Relaxed structures: VNbO4

Biaxial strain was applied to VNbO4 in the (110) plane. Positive strain is tensile. The atoms and the rest of the lattice relaxed, so that the only stress is the imposed one.

VNbO4 (P-421m), -0.8% biaxial strain in the (110) plane, spin-polarized, relaxed in PBEsol (VASP):
{"group": "Cmm2", "cell": {"a": 6.563, "b": 6.638, "c": 5.848}, "sites": [["Nb", "2a", 0, 0, 0.3621], ["Nb", "2b", 0, 0.5, 0.639], ["O", "4d", 0.1971, 0, 0.6275], ["O", "4d", 0.2076, 0, 0.1234], ["O", "4e", 0, 0.2925, 0.8756], ["O", "4e", 0, 0.302, 0.3725], ["V", "2a", 0, 0, 0.8852], ["V", "2b", 0, 0.5, 0.1158]]}

VNbO4 (P-421m), -1.6% biaxial strain in the (110) plane, spin-polarized, relaxed in PBEsol (VASP):
{"group": "Cmm2", "cell": {"a": 6.51, "b": 6.659, "c": 5.801}, "sites": [["Nb", "2a", 0, 0, 0.3625], ["Nb", "2b", 0, 0.5, 0.6396], ["O", "4d", 0.1969, 0, 0.6281], ["O", "4d", 0.2085, 0, 0.1221], ["O", "4e", 0, 0.2918, 0.8758], ["O", "4e", 0, 0.3012, 0.372], ["V", "2a", 0, 0, 0.8858], ["V", "2b", 0, 0.5, 0.1162]]}

VNbO4 (P-421m), -2.4% biaxial strain in the (110) plane, spin-polarized, relaxed in PBEsol (VASP):
{"group": "Cmm2", "cell": {"a": 6.457, "b": 6.681, "c": 5.754}, "sites": [["Nb", "2a", 0, 0, 0.3626], ["Nb", "2b", 0, 0.5, 0.6403], ["O", "4d", 0.1968, 0, 0.6285], ["O", "4d", 0.2093, 0, 0.1207], ["O", "4e", 0, 0.291, 0.8764], ["O", "4e", 0, 0.3003, 0.3716], ["V", "2a", 0, 0, 0.886], ["V", "2b", 0, 0.5, 0.1168]]}

VNbO4 (P-421m), -2.4% biaxial strain in the (110) plane, other dimensions held, spin-polarized, relaxed in PBEsol (VASP):
{"group": "Cmm2", "cell": {"a": 6.457, "b": 6.616, "c": 5.754}, "sites": [["Nb", "2a", 0, 0, 0.3623], ["Nb", "2b", 0, 0.5, 0.6391], ["O", "4d", 0.197, 0, 0.6293], ["O", "4d", 0.2096, 0, 0.1215], ["O", "4e", 0, 0.2905, 0.8768], ["O", "4e", 0, 0.301, 0.3711], ["V", "2a", 0, 0, 0.8863], ["V", "2b", 0, 0.5, 0.1149]]}
